Relaxed structures: Si2GeSn

In Si2GeSn, one Si atom in 16 (next to 1 Ge and 3 Si) was replaced by Al, In or Sb. All runs used one cell of 32 atoms, in which the atoms and the lattice relaxed.

Si2GeSn (P2/m), relaxed in SOGGA (VASP):
{"group": "P2/m", "cell": {"a": 7.008, "b": 4.033, "c": 7.079, "beta": 108.72}, "sites": [["Ge", "2m", 0.3196, 0, 0.9197], ["Si", "2m", 0.1874, 0, 0.5595], ["Si", "2n", 0.3197, 0.5, 0.4554], ["Sn", "2n", 0.2026, 0.5, 0.0752]]}

Si2GeSn (P2/m), relaxed in r2SCAN+SOC (our DFT code):
{"group": "P2/m", "cell": {"a": 7.072, "b": 4.066, "c": 7.12, "beta": 109.25}, "sites": [["Ge", "2m", 0.3197, 0, 0.9215], ["Si", "2m", 0.1886, 0, 0.5595], ["Si", "2n", 0.3197, 0.5, 0.4541], ["Sn", "2n", 0.2021, 0.5, 0.0728]]}

Si2GeSn (P2/m), relaxed in HSE06 (our DFT code):
{"group": "P2/m", "cell": {"a": 7.068, "b": 4.08, "c": 7.107, "beta": 109.59}, "sites": [["Ge", "2m", 0.3191, 0, 0.923], ["Si", "2m", 0.1883, 0, 0.5593], ["Si", "2n", 0.319, 0.5, 0.4541], ["Sn", "2n", 0.202, 0.5, 0.0718]]}

Al substituting for Si (next to 1 Ge and 3 Si) in Si2GeSn (P2/m), 1 in 16, relaxed in r2SCAN (our DFT code):
32
Lattice="4.8234 0 6.6966 -2.3457 8.1268 6.6497 -2.3457 -8.1268 6.6497" pbc="T T T"
Ge -1.027 -4.073 4.535
Ge -1.026 0 4.533
Ge -1.027 4.073 4.535
Si 1.258 0 5.417
Si 1.202 -4.074 7.937
Si 1.236 0 7.922
Si 1.202 4.074 7.937
Sn -2.289 -6.061 8.019
Sn -2.253 -2.008 8.021
Sn -2.253 2.008 8.021
Sn -2.289 6.061 8.019
Si 0.136 -6.045 8.835
Si 0.201 -2.038 8.771
Ge 3.517 0 8.801
Si 0.201 2.038 8.771
Si 0.136 6.045 8.835
Ge -3.325 0 11.145
Si -0.046 -6.066 11.221
Si -0.027 -2.024 11.167
Si -0.027 2.024 11.167
Si -0.046 6.066 11.221
Sn 2.418 -6.12 11.996
Sn 2.411 -2.036 12.001
Si -1.073 0 12.015
Sn 2.411 2.036 12.001
Sn 2.418 6.12 11.996
Si -1.093 -4.041 12.085
Si -1.093 4.041 12.085
Al -1.164 0 14.554
Ge 1.138 -4.032 15.455
Ge 1.146 0 15.459
Ge 1.138 4.032 15.455

Al substituting for Si (next to 1 Ge and 3 Si) in Si2GeSn (P2/m), 1 in 16, relaxed in PBEsol (our DFT code):
32
Lattice="4.8212 0 6.6833 -2.3314 8.1019 6.627 -2.3314 -8.1019 6.627" pbc="T T T"
Ge -1.015 -4.062 4.521
Ge -1.013 0 4.52
Ge -1.015 4.062 4.521
Si 1.264 0 5.407
Si 1.207 -4.064 7.91
Si 1.245 0 7.897
Si 1.207 4.064 7.91
Sn -2.269 -6.038 7.996
Sn -2.229 -1.998 7.999
Sn -2.229 1.998 7.999
Sn -2.269 6.038 7.996
Si 0.221 -2.032 8.744
Si 0.221 2.032 8.744
Si 0.15 -6.025 8.815
Ge 3.519 0 8.776
Si 0.15 6.025 8.815
Si -0.012 -2.02 11.132
Ge -3.297 0 11.1
Si -0.012 2.02 11.132
Si -0.034 -6.047 11.195
Si -0.034 6.047 11.195
Sn 2.425 -6.105 11.966
Sn 2.418 -2.031 11.972
Si -1.051 0 11.973
Sn 2.418 2.031 11.972
Sn 2.425 6.105 11.966
Si -1.073 -4.026 12.051
Si -1.073 4.026 12.051
Al -1.159 0 14.499
Ge 1.15 -4.014 15.407
Ge 1.147 0 15.405
Ge 1.15 4.014 15.407

Al substituting for Si (next to 1 Ge and 3 Si) in Si2GeSn (P2/m), 1 in 16, relaxed in SOGGA (VASP):
32
Lattice="4.8064 0 6.6587 -2.3219 8.0683 6.6009 -2.3219 -8.0683 6.6009" pbc="T T T"
Ge -1.008 -4.046 4.502
Ge -1.006 0 4.502
Ge -1.008 4.046 4.502
Si 1.26 0 5.389
Si 1.205 -4.05 7.877
Si 1.245 0 7.865
Si 1.205 4.05 7.877
Sn -2.258 -6.011 7.968
Sn -2.214 -1.989 7.97
Sn -2.214 1.989 7.97
Sn -2.258 6.011 7.968
Si 0.228 -2.024 8.709
Ge 3.508 0 8.743
Si 0.228 2.024 8.709
Si 0.151 -5.998 8.785
Si 0.151 5.998 8.785
Si -0.011 -2.013 11.088
Ge -3.282 0 11.054
Si -0.011 2.013 11.088
Si -0.034 -6.022 11.156
Si -0.034 6.022 11.156
Sn 2.418 -6.08 11.92
Sn 2.41 -2.023 11.926
Si -1.045 0 11.922
Sn 2.41 2.023 11.926
Sn 2.418 6.08 11.92
Si -1.068 -4.007 12.006
Si -1.068 4.007 12.006
Al -1.156 0 14.439
Ge 1.146 -3.994 15.348
Ge 1.143 0 15.344
Ge 1.146 3.994 15.348

Al substituting for Si (next to 1 Ge and 3 Si) in Si2GeSn (P2/m), 1 in 16, relaxed in r2SCAN+SOC (our DFT code):
32
Lattice="4.8165 0 6.6953 -2.3461 8.129 6.6511 -2.3461 -8.129 6.6511" pbc="T T T"
Ge -1.03 -4.074 4.535
Ge -1.029 0 4.534
Ge -1.03 4.074 4.535
Si 1.255 0 5.417
Si 1.198 -4.075 7.937
Si 1.231 0 7.922
Si 1.198 4.075 7.937
Sn -2.29 -6.063 8.02
Sn -2.256 -2.009 8.021
Sn -2.256 2.009 8.021
Sn -2.29 6.063 8.02
Si 0.134 -6.046 8.836
Si 0.198 -2.039 8.772
Ge 3.513 0 8.801
Si 0.198 2.039 8.772
Si 0.134 6.046 8.836
Ge -3.329 0 11.147
Si -0.051 -6.068 11.223
Si -0.032 -2.025 11.167
Si -0.032 2.025 11.167
Si -0.051 6.068 11.223
Sn 2.413 -6.121 11.997
Sn 2.405 -2.037 12.002
Si -1.076 0 12.017
Sn 2.405 2.037 12.002
Sn 2.413 6.121 11.997
Si -1.096 -4.042 12.087
Si -1.096 4.042 12.087
Al -1.169 0 14.555
Ge 1.133 -4.034 15.456
Ge 1.141 0 15.46
Ge 1.133 4.034 15.456

Al substituting for Si (next to 1 Ge and 3 Si) in Si2GeSn (P2/m), 1 in 16, relaxed in HSE06 (our DFT code):
32
Lattice="4.8089 0 6.6788 -2.3581 8.1325 6.646 -2.3581 -8.1325 6.646" pbc="T T T"
Ge -1.036 -4.076 4.535
Ge -1.035 0 4.535
Ge -1.036 4.076 4.535
Si 1.252 0 5.409
Si 1.183 -4.077 7.924
Si 1.216 0 7.909
Si 1.183 4.077 7.924
Sn -2.307 -6.065 8.015
Sn -2.27 -2.01 8.018
Sn -2.27 2.01 8.018
Sn -2.307 6.065 8.015
Si 0.115 -6.049 8.823
Si 0.181 -2.04 8.759
Ge 3.499 0 8.781
Si 0.181 2.04 8.759
Si 0.115 6.049 8.823
Ge -3.344 0 11.14
Si -0.065 -6.071 11.21
Si -0.047 -2.026 11.154
Si -0.047 2.026 11.154
Si -0.065 6.071 11.21
Sn 2.397 -6.125 11.975
Sn 2.388 -2.038 11.981
Si -1.091 0 12.002
Sn 2.388 2.038 11.981
Sn 2.397 6.125 11.975
Si -1.112 -4.044 12.073
Si -1.112 4.044 12.073
Al -1.2 0 14.537
Ge 1.107 -4.034 15.429
Ge 1.114 0 15.43
Ge 1.107 4.034 15.429

In substituting for Si (next to 1 Ge and 3 Si) in Si2GeSn (P2/m), 1 in 16, relaxed in r2SCAN (our DFT code):
32
Lattice="4.8079 0 6.7229 -2.3658 8.1579 6.6958 -2.3658 -8.1579 6.6958" pbc="T T T"
Ge -1.047 -4.09 4.558
Ge -1.046 0 4.559
Ge -1.047 4.09 4.558
Si 1.242 0 5.45
Si 1.177 -4.088 7.984
Si 1.22 0 7.965
Si 1.177 4.088 7.984
Sn -2.344 -6.071 8.068
Sn -2.257 -2.034 8.061
Sn -2.257 2.034 8.061
Sn -2.344 6.071 8.068
Si 0.2 -2.048 8.811
Si 0.2 2.048 8.811
Si 0.06 -5.99 8.932
Ge 3.504 0 8.854
Si 0.06 5.99 8.932
Si -0.051 -2.04 11.208
Ge -3.363 0 11.218
Si -0.051 2.04 11.208
Si -0.086 -6.075 11.314
Si -0.086 6.075 11.314
Si -1.089 0 12.005
Sn 2.395 -6.141 12.067
Sn 2.386 -2.044 12.067
Sn 2.386 2.044 12.067
Sn 2.395 6.141 12.067
Si -1.132 -4.044 12.17
Si -1.132 4.044 12.17
In -1.233 0 14.632
Ge 1.092 -4.032 15.553
Ge 1.2 0 15.566
Ge 1.092 4.032 15.553

In substituting for Si (next to 1 Ge and 3 Si) in Si2GeSn (P2/m), 1 in 16, relaxed in PBEsol (our DFT code):
32
Lattice="4.8032 0 6.7078 -2.3529 8.1319 6.6732 -2.3529 -8.1319 6.6732" pbc="T T T"
Ge -1.034 -4.078 4.544
Ge -1.035 0 4.546
Ge -1.034 4.078 4.544
Si 1.247 0 5.439
Si 1.225 0 7.938
Sn -2.329 -6.048 8.043
Si 1.179 -4.079 7.956
Sn -2.233 -2.026 8.038
Sn -2.233 2.026 8.038
Si 1.179 4.079 7.956
Sn -2.329 6.048 8.043
Si 0.219 -2.042 8.783
Ge 3.501 0 8.828
Si 0.219 2.042 8.783
Si 0.07 -5.973 8.91
Si 0.07 5.973 8.91
Si -0.04 -2.037 11.173
Ge -3.337 0 11.176
Si -0.04 2.037 11.173
Si -0.077 -6.056 11.286
Si -0.077 6.056 11.286
Sn 2.399 -6.125 12.033
Sn 2.39 -2.039 12.035
Si -1.068 0 11.968
Sn 2.39 2.039 12.035
Sn 2.399 6.125 12.033
Si -1.114 -4.028 12.136
Si -1.114 4.028 12.136
In -1.228 0 14.581
Ge 1.099 -4.013 15.505
Ge 1.198 0 15.51
Ge 1.099 4.013 15.505

In substituting for Si (next to 1 Ge and 3 Si) in Si2GeSn (P2/m), 1 in 16, relaxed in SOGGA (VASP):
32
Lattice="4.7786 0 6.6785 -2.3505 8.0972 6.651 -2.3505 -8.0972 6.651" pbc="T T T"
Ge -1.033 -4.059 4.526
Ge -1.033 0 4.531
Ge -1.033 4.059 4.526
Si 1.238 0 5.421
Si 1.168 -4.065 7.922
Si 1.215 0 7.907
Si 1.168 4.065 7.922
Sn -2.329 -6.021 8.016
Sn -2.229 -2.018 8.012
Sn -2.229 2.018 8.012
Sn -2.329 6.021 8.016
Si 0.216 -2.034 8.749
Si 0.216 2.034 8.749
Ge 3.479 0 8.794
Si 0.061 -5.947 8.881
Si 0.061 5.947 8.881
Si -0.053 -2.03 11.13
Ge -3.337 0 11.138
Si -0.053 2.03 11.13
Si -0.091 -6.03 11.25
Si -0.091 6.03 11.25
Si -1.073 0 11.921
Sn 2.378 -6.098 11.985
Sn 2.368 -2.031 11.988
Sn 2.368 2.031 11.988
Sn 2.378 6.098 11.985
Si -1.123 -4.009 12.094
Si -1.123 4.009 12.094
In -1.244 0 14.526
Ge 1.078 -3.993 15.447
Ge 1.177 0 15.449
Ge 1.078 3.993 15.447

In substituting for Si (next to 1 Ge and 3 Si) in Si2GeSn (P2/m), 1 in 16, relaxed in r2SCAN+SOC (our DFT code):
32
Lattice="4.792 0 6.7073 -2.3739 8.1728 6.6917 -2.3739 -8.1728 6.6917" pbc="T T T"
Ge -1.056 -4.096 4.555
Ge -1.055 0 4.561
Ge -1.056 4.096 4.555
Si 1.235 0 5.44
Si 1.164 -4.094 7.972
Si 1.203 0 7.954
Si 1.164 4.094 7.972
Sn -2.36 -6.085 8.065
Sn -2.274 -2.042 8.057
Sn -2.274 2.042 8.057
Sn -2.36 6.085 8.065
Si 0.187 -2.052 8.797
Ge 3.489 0 8.837
Si 0.187 2.052 8.797
Si 0.049 -6.002 8.919
Si 0.049 6.002 8.919
Si -0.071 -2.044 11.195
Ge -3.39 0 11.223
Si -0.071 2.044 11.195
Si -0.106 -6.084 11.302
Si -0.106 6.084 11.302
Sn 2.376 -6.148 12.047
Sn 2.369 -2.048 12.045
Si -1.102 0 11.988
Sn 2.369 2.048 12.045
Sn 2.376 6.148 12.047
Si -1.151 -4.052 12.157
Si -1.151 4.052 12.157
In -1.256 0 14.622
Ge 1.069 -4.043 15.531
Ge 1.189 0 15.543
Ge 1.069 4.043 15.531

Sb substituting for Si (next to 1 Ge and 3 Si) in Si2GeSn (P2/m), 1 in 16, relaxed in r2SCAN (our DFT code):
32
Lattice="4.7327 0 6.745 -2.3777 8.2561 6.753 -2.3777 -8.2561 6.753" pbc="T T T"
Ge -1.061 -4.12 4.591
Ge -1.061 0 4.595
Ge -1.061 4.12 4.591
Si 1.214 0 5.485
Si 1.134 -4.106 8.025
Si 1.14 0 8.015
Si 1.134 4.106 8.025
Sn -2.394 -6.177 8.124
Sn -2.322 -2.11 8.092
Sn -2.322 2.11 8.092
Sn -2.394 6.177 8.124
Si 0.123 -2.066 8.88
Ge 3.417 0 8.916
Si 0.123 2.066 8.88
Si 0.003 -6.007 9.018
Si 0.003 6.007 9.018
Si -0.103 -2.093 11.28
Si -0.103 2.093 11.28
Si -0.127 -6.166 11.407
Ge -3.452 0 11.359
Si -0.127 6.166 11.407
Si -1.125 0 12.01
Sn 2.345 -6.177 12.143
Sn 2.329 -2.059 12.118
Sn 2.329 2.059 12.118
Sn 2.345 6.177 12.143
Si -1.168 -4.11 12.24
Si -1.168 4.11 12.24
Sb -1.272 0 14.767
Ge 1.021 -4.114 15.669
Ge 1.219 0 15.697
Ge 1.021 4.114 15.669

Sb substituting for Si (next to 1 Ge and 3 Si) in Si2GeSn (P2/m), 1 in 16, relaxed in PBEsol (our DFT code):
32
Lattice="4.7266 0 6.7288 -2.3651 8.2336 6.7301 -2.3651 -8.2336 6.7301" pbc="T T T"
Ge -1.045 -4.105 4.578
Ge -1.046 0 4.584
Ge -1.045 4.105 4.578
Si 1.223 0 5.475
Si 1.135 -4.095 7.995
Si 1.139 0 7.987
Si 1.135 4.095 7.995
Sn -2.381 -6.163 8.095
Sn -2.305 -2.109 8.064
Sn -2.305 2.109 8.064
Sn -2.381 6.163 8.095
Si 0.133 -2.06 8.851
Ge 3.408 0 8.893
Si 0.133 2.06 8.851
Si 0.01 -5.99 8.99
Si 0.01 5.99 8.99
Si -0.096 -2.09 11.245
Si -0.096 2.09 11.245
Ge -3.427 0 11.327
Si -0.12 -6.151 11.374
Si -0.12 6.151 11.374
Si -1.105 0 11.98
Sn 2.348 -6.157 12.104
Sn 2.329 -2.052 12.081
Sn 2.329 2.052 12.081
Sn 2.348 6.157 12.104
Si -1.147 -4.099 12.205
Si -1.147 4.099 12.205
Sb -1.256 0 14.721
Ge 1.027 -4.104 15.622
Ge 1.233 0 15.65
Ge 1.027 4.104 15.622

Sb substituting for Si (next to 1 Ge and 3 Si) in Si2GeSn (P2/m), 1 in 16, relaxed in SOGGA (VASP):
32
Lattice="4.6996 0 6.7095 -2.3644 8.1714 6.7197 -2.3644 -8.1714 6.7197" pbc="T T T"
Ge -1.031 -4.073 4.563
Ge -1.033 0 4.57
Ge -1.031 4.073 4.563
Si 1.222 0 5.468
Si 1.108 -4.068 7.973
Sn -2.311 -2.091 8.05
Si 1.111 0 7.964
Sn -2.311 2.091 8.05
Si 1.108 4.068 7.973
Sn -2.378 -6.115 8.09
Sn -2.378 6.115 8.09
Si 0.118 -2.047 8.831
Si 0.118 2.047 8.831
Ge 3.367 0 8.874
Si -0.004 -5.935 8.993
Si -0.004 5.935 8.993
Si -0.104 -2.081 11.21
Si -0.104 2.081 11.21
Ge -3.411 0 11.294
Si -0.122 -6.104 11.362
Si -0.122 6.104 11.362
Si -1.098 0 11.943
Sn 2.335 -6.112 12.087
Sn 2.305 -2.038 12.055
Sn 2.305 2.038 12.055
Sn 2.335 6.112 12.087
Si -1.147 -4.065 12.185
Si -1.147 4.065 12.185
Sb -1.307 0 14.679
Ge 0.985 -4.072 15.592
Ge 1.173 0 15.609
Ge 0.985 4.072 15.592

Sb substituting for Si (next to 1 Ge and 3 Si) in Si2GeSn (P2/m), 1 in 16, relaxed in r2SCAN+SOC (our DFT code):
32
Lattice="4.7321 0 6.7433 -2.3771 8.2549 6.751 -2.3771 -8.2549 6.751" pbc="T T T"
Ge -1.061 -4.119 4.59
Ge -1.061 0 4.594
Ge -1.061 4.119 4.59
Si 1.214 0 5.484
Si 1.134 -4.105 8.023
Si 1.14 0 8.012
Si 1.134 4.105 8.023
Sn -2.393 -6.177 8.121
Sn -2.321 -2.11 8.089
Sn -2.321 2.11 8.089
Sn -2.393 6.177 8.121
Si 0.122 -2.065 8.877
Ge 3.417 0 8.913
Si 0.122 2.065 8.877
Si 0.003 -6.006 9.015
Si 0.003 6.006 9.015
Si -0.103 -2.092 11.277
Si -0.103 2.092 11.277
Si -0.127 -6.165 11.403
Ge -3.451 0 11.356
Si -0.127 6.165 11.403
Si -1.125 0 12.008
Sn 2.345 -6.176 12.139
Sn 2.328 -2.058 12.115
Sn 2.328 2.058 12.115
Sn 2.345 6.176 12.139
Si -1.168 -4.109 12.236
Si -1.168 4.109 12.236
Sb -1.269 0 14.765
Ge 1.022 -4.114 15.664
Ge 1.222 0 15.693
Ge 1.022 4.114 15.664

Sb substituting for Si (next to 1 Ge and 3 Si) in Si2GeSn (P2/m), 1 in 16, relaxed in HSE06 (our DFT code):
32
Lattice="4.7479 0 6.7293 -2.3846 8.2129 6.7367 -2.3846 -8.2129 6.7367" pbc="T T T"
Ge -1.067 -4.096 4.584
Ge -1.064 0 4.59
Ge -1.067 4.096 4.584
Si 1.215 0 5.481
Si 1.148 -4.094 8.003
Si 1.153 0 7.998
Si 1.148 4.094 8.003
Sn -2.397 -6.143 8.102
Sn -2.32 -2.097 8.074
Sn -2.32 2.097 8.074
Sn -2.397 6.143 8.102
Si 0.122 -2.057 8.852
Ge 3.433 0 8.893
Si 0.122 2.057 8.852
Si -0.003 -5.983 8.994
Si -0.003 5.983 8.994
Si -0.101 -2.078 11.248
Si -0.101 2.078 11.248
Ge -3.469 0 11.34
Si -0.125 -6.133 11.38
Si -0.125 6.133 11.38
Si -1.143 0 11.968
Sn 2.345 -6.142 12.115
Sn 2.328 -2.046 12.093
Sn 2.328 2.046 12.093
Sn 2.345 6.142 12.115
Si -1.176 -4.084 12.213
Si -1.176 4.084 12.213
Sb -1.256 0 14.73
Ge 1.029 -4.089 15.63
Ge 1.029 4.089 15.63
Ge 1.23 0 15.668
